Relaxed structures: MgSiN2

In MgSiN2, one Mg atom in 10 was replaced by Ga or Sb. All runs used one cell of 40 atoms, in which the atoms and the lattice relaxed.

Ga substituting for Mg in MgSiN2 (I-42d), 1 in 10, relaxed in r2SCAN (VASP):
{"group": "I-4", "cell": {"a": 10.167, "c": 8.131}, "sites": [["Ga", "2a", 0, 0, 0], ["Mg", "2c", 0, 0.5, 0.25], ["Mg", "8g", 0.0988, 0.2006, 0.75], ["Mg", "8g", 0.0989, 0.6995, 0.4987], ["N", "8g", 0.0255, 0.3626, 0.8757], ["N", "8g", 0.0356, 0.8308, 0.1207], ["N", "8g", 0.0618, 0.8738, 0.6241], ["N", "8g", 0.0765, 0.3378, 0.372], ["N", "8g", 0.2257, 0.7615, 0.8752], ["Si", "2b", 0, 0, 0.5], ["Si", "2d", 0, 0.5, 0.75], ["Si", "8g", 0.1003, 0.6996, 0.9987], ["Si", "8g", 0.1026, 0.1985, 0.2506]]}

Ga substituting for Mg in MgSiN2 (I-42d), 1 in 10, relaxed in PBEsol (VASP):
{"group": "I-4", "cell": {"a": 10.197, "c": 8.131}, "sites": [["Ga", "2d", 0, 0.5, 0.75], ["Mg", "2a", 0, 0, 0], ["Mg", "8g", 0.0988, 0.1994, 0.2485], ["Mg", "8g", 0.0989, 0.7006, 0.5], ["N", "8g", 0.0256, 0.8625, 0.6258], ["N", "8g", 0.0355, 0.3316, 0.8703], ["N", "8g", 0.0616, 0.3736, 0.3741], ["N", "8g", 0.0766, 0.8379, 0.1216], ["N", "8g", 0.226, 0.2614, 0.6254], ["Si", "2b", 0, 0, 0.5], ["Si", "2c", 0, 0.5, 0.25], ["Si", "8g", 0.1002, 0.1998, 0.7489], ["Si", "8g", 0.1027, 0.6983, 0.0004]]}

Sb substituting for Mg in MgSiN2 (I-42d), 1 in 10, spin-polarized, relaxed in r2SCAN (VASP):
{"group": "I-4", "cell": {"a": 10.405, "c": 8.004}, "sites": [["Mg", "2a", 0, 0, 0], ["Mg", "8g", 0.0992, 0.698, 0.4947], ["Mg", "8g", 0.1038, 0.1997, 0.254], ["N", "8g", 0.025, 0.8615, 0.6202], ["N", "8g", 0.0416, 0.3058, 0.8862], ["N", "8g", 0.0658, 0.3772, 0.3728], ["N", "8g", 0.0704, 0.8369, 0.1345], ["N", "8g", 0.2238, 0.2646, 0.6228], ["Sb", "2d", 0, 0.5, 0.75], ["Si", "2b", 0, 0, 0.5], ["Si", "2c", 0, 0.5, 0.25], ["Si", "8g", 0.099, 0.7041, 0.0056], ["Si", "8g", 0.1008, 0.1951, 0.7448]]}

Sb substituting for Mg in MgSiN2 (I-42d), 1 in 10, spin-polarized, relaxed in PBEsol (VASP):
{"group": "I-4", "cell": {"a": 10.44, "c": 7.984}, "sites": [["Mg", "2a", 0, 0, 0], ["Mg", "8g", 0.0993, 0.6987, 0.4939], ["Mg", "8g", 0.1036, 0.1996, 0.2535], ["N", "8g", 0.0253, 0.8613, 0.6204], ["N", "8g", 0.0419, 0.3072, 0.8867], ["N", "8g", 0.0653, 0.3768, 0.3728], ["N", "8g", 0.0707, 0.837, 0.1342], ["N", "8g", 0.2239, 0.2648, 0.623], ["Sb", "2d", 0, 0.5, 0.75], ["Si", "2b", 0, 0, 0.5], ["Si", "2c", 0, 0.5, 0.25], ["Si", "8g", 0.0991, 0.7037, 0.0056], ["Si", "8g", 0.1007, 0.1956, 0.7448]]}
